Relaxed structures: Ti8C4NO3

One point defect at a time was put into Ti8C4NO3: N-on-C antisite (site 2 of 2); O vacancy; Ti vacancy (next to 3 C, 1 N and 2 O). The perfect cell has 32 atoms. Its lattice was held, and the atoms relaxed.

Ti8C4NO3 (R-3m), relaxed in PBEsol:
{"group": "R-3m", "cell": {"a": 6.012, "c": 14.894}, "sites": [["C", "3a", 0, 0, 0], ["C", "9e", 0, 0.5, 0], ["N", "3b", 0, 0, 0.5], ["O", "9d", 0, 0.5, 0.5], ["Ti", "6c", 0, 0, 0.2565], ["Ti", "18h", 0.0076, 0.5038, 0.2545]]}

A neutral N-on-C antisite (site 2 of 2) in Ti8C4NO3 (R-3m), 32-atom cell, relaxed in r2SCAN:
{"group": "C2/m", "cell": {"a": 10.484, "b": 6.053, "c": 10.607, "beta": 109.24}, "sites": [["C", "2a", 0, 0, 0], ["C", "2b", 0, 0.5, 0], ["C", "2d", 0, 0.5, 0.5], ["C", "4e", 0.25, 0.25, 0], ["C", "4f", 0.25, 0.25, 0.5], ["N", "2c", 0, 0, 0.5], ["N", "4i", 0.2491, 0, 0.7495], ["O", "4i", 0.2491, 0.5, 0.7483], ["O", "8j", 0.0001, 0.2485, 0.2512], ["Ti", "4i", 0.1285, 0.5, 0.8856], ["Ti", "4i", 0.1308, 0.5, 0.3818], ["Ti", "4i", 0.1315, 0, 0.8828], ["Ti", "4i", 0.1319, 0, 0.3871], ["Ti", "8j", 0.1243, 0.2561, 0.1172], ["Ti", "8j", 0.1257, 0.2453, 0.6156]]}

A neutral N-on-C antisite (site 2 of 2) in Ti8C4NO3 (R-3m), 32-atom cell, relaxed in PBEsol:
{"group": "C2/m", "cell": {"a": 10.414, "b": 6.012, "c": 10.518, "beta": 109.27}, "sites": [["C", "2a", 0, 0, 0], ["C", "2b", 0, 0.5, 0], ["C", "2d", 0, 0.5, 0.5], ["C", "4e", 0.25, 0.25, 0], ["C", "4f", 0.25, 0.25, 0.5], ["N", "2c", 0, 0, 0.5], ["N", "4i", 0.2492, 0, 0.7496], ["O", "4i", 0.2491, 0.5, 0.7482], ["O", "8j", 0.0001, 0.2486, 0.251], ["Ti", "4i", 0.1282, 0.5, 0.8846], ["Ti", "4i", 0.1305, 0.5, 0.381], ["Ti", "4i", 0.1309, 0, 0.3862], ["Ti", "4i", 0.1311, 0, 0.882], ["Ti", "8j", 0.1245, 0.2558, 0.1181], ["Ti", "8j", 0.1254, 0.245, 0.6164]]}

A neutral O vacancy in Ti8C4NO3 (R-3m), 32-atom cell, relaxed in r2SCAN:
{"group": "C2/m", "cell": {"a": 10.484, "b": 6.053, "c": 10.607, "beta": 109.24}, "sites": [["C", "4i", 0.2497, 0.5, 0.2486], ["C", "4i", 0.2499, 0, 0.249], ["C", "8j", 0.0002, 0.2494, 0.7509], ["N", "2b", 0, 0.5, 0], ["N", "2c", 0, 0, 0.5], ["O", "2d", 0, 0.5, 0.5], ["O", "4e", 0.25, 0.25, 0], ["O", "4f", 0.25, 0.25, 0.5], ["Ti", "4i", 0.118, 0, 0.3648], ["Ti", "4i", 0.1182, 0.5, 0.8677], ["Ti", "4i", 0.1212, 0.5, 0.364], ["Ti", "4i", 0.1252, 0, 0.867], ["Ti", "8j", 0.1257, 0.2456, 0.6327], ["Ti", "8j", 0.1271, 0.2581, 0.1304]]}

A neutral O vacancy in Ti8C4NO3 (R-3m), 32-atom cell, relaxed in PBEsol:
{"group": "C2/m", "cell": {"a": 10.414, "b": 6.012, "c": 10.518, "beta": 109.27}, "sites": [["C", "4i", 0.2497, 0.5, 0.2488], ["C", "4i", 0.2498, 0, 0.2489], ["C", "8j", 0.0002, 0.2493, 0.7511], ["N", "2b", 0, 0.5, 0], ["N", "2c", 0, 0, 0.5], ["O", "2d", 0, 0.5, 0.5], ["O", "4e", 0.25, 0.25, 0], ["O", "4f", 0.25, 0.25, 0.5], ["Ti", "4i", 0.1186, 0, 0.3658], ["Ti", "4i", 0.1187, 0.5, 0.8687], ["Ti", "4i", 0.1215, 0.5, 0.365], ["Ti", "4i", 0.1257, 0, 0.8675], ["Ti", "8j", 0.1255, 0.2459, 0.6317], ["Ti", "8j", 0.1272, 0.2582, 0.1299]]}

A neutral Ti vacancy (next to 3 C, 1 N and 2 O) in Ti8C4NO3 (R-3m), 32-atom cell, relaxed in r2SCAN:
31
Lattice="3.0264 5.2419 0 3.0264 -5.2419 0 -3.0264 1.7473 -10.0148" pbc="T T T"
C -1.503 -0.827 -9.99
C -2.968 1.714 -9.974
C -0.035 1.716 -9.99
Ti -0.021 -1.736 -8.884
Ti 1.493 0.886 -8.884
Ti 0.043 3.47 -8.918
Ti -1.49 0.86 -8.781
N 0.009 -0.005 -7.505
O -1.5 2.625 -7.505
O 1.514 2.62 -7.524
O 0.003 5.229 -7.505
Ti 1.484 -0.857 -6.179
Ti -0.007 1.713 -6.18
Ti 1.54 4.392 -6.18
Ti 3.026 1.748 -6.15
C 0.005 -1.737 -4.999
C 3.012 -1.739 -5.013
C 1.507 0.864 -4.999
C 4.531 0.879 -4.992
Ti 1.468 -2.666 -3.766
Ti -0.039 0.023 -3.805
Ti 3.043 0.061 -3.766
Ti 1.526 2.614 -3.827
O 0.066 1.802 -2.571
N 2.956 1.788 -2.577
O 1.499 4.284 -2.571
O 1.512 -0.873 -2.489
Ti 3.031 -1.75 -1.159
Ti 1.55 0.88 -1.185
Ti 3.039 3.46 -1.185
C 1.522 2.616 -0.014

A neutral Ti vacancy (next to 3 C, 1 N and 2 O) in Ti8C4NO3 (R-3m), 32-atom cell, relaxed in PBEsol:
31
Lattice="3.0061 5.2068 0 3.0061 -5.2068 0 -3.0061 1.7356 -9.9291" pbc="T T T"
C -1.493 -0.834 -9.914
C -2.958 1.708 -9.899
C -0.024 1.71 -9.914
Ti -0.018 -1.723 -8.794
Ti 1.483 0.877 -8.794
Ti 0.04 3.448 -8.828
Ti -1.481 0.855 -8.701
O 1.503 2.603 -7.458
N 0.009 -0.005 -7.445
O -1.49 2.608 -7.444
O 0.002 5.194 -7.444
Ti 1.475 -0.851 -6.135
Ti -0.006 1.702 -6.135
Ti 3.006 1.736 -6.106
Ti 1.529 4.361 -6.135
C 0.005 -1.725 -4.956
C 2.992 -1.728 -4.967
C 1.497 0.858 -4.956
C 4.501 0.873 -4.949
Ti -0.037 0.022 -3.766
Ti 1.514 2.597 -3.792
Ti 1.46 -2.645 -3.729
Ti 3.02 0.058 -3.729
O 1.502 -0.867 -2.467
O 0.059 1.783 -2.541
N 2.944 1.772 -2.545
O 1.491 4.264 -2.541
Ti 3.01 -1.738 -1.156
Ti 1.537 0.874 -1.183
Ti 3.018 3.439 -1.183
C 1.512 2.599 -0.012
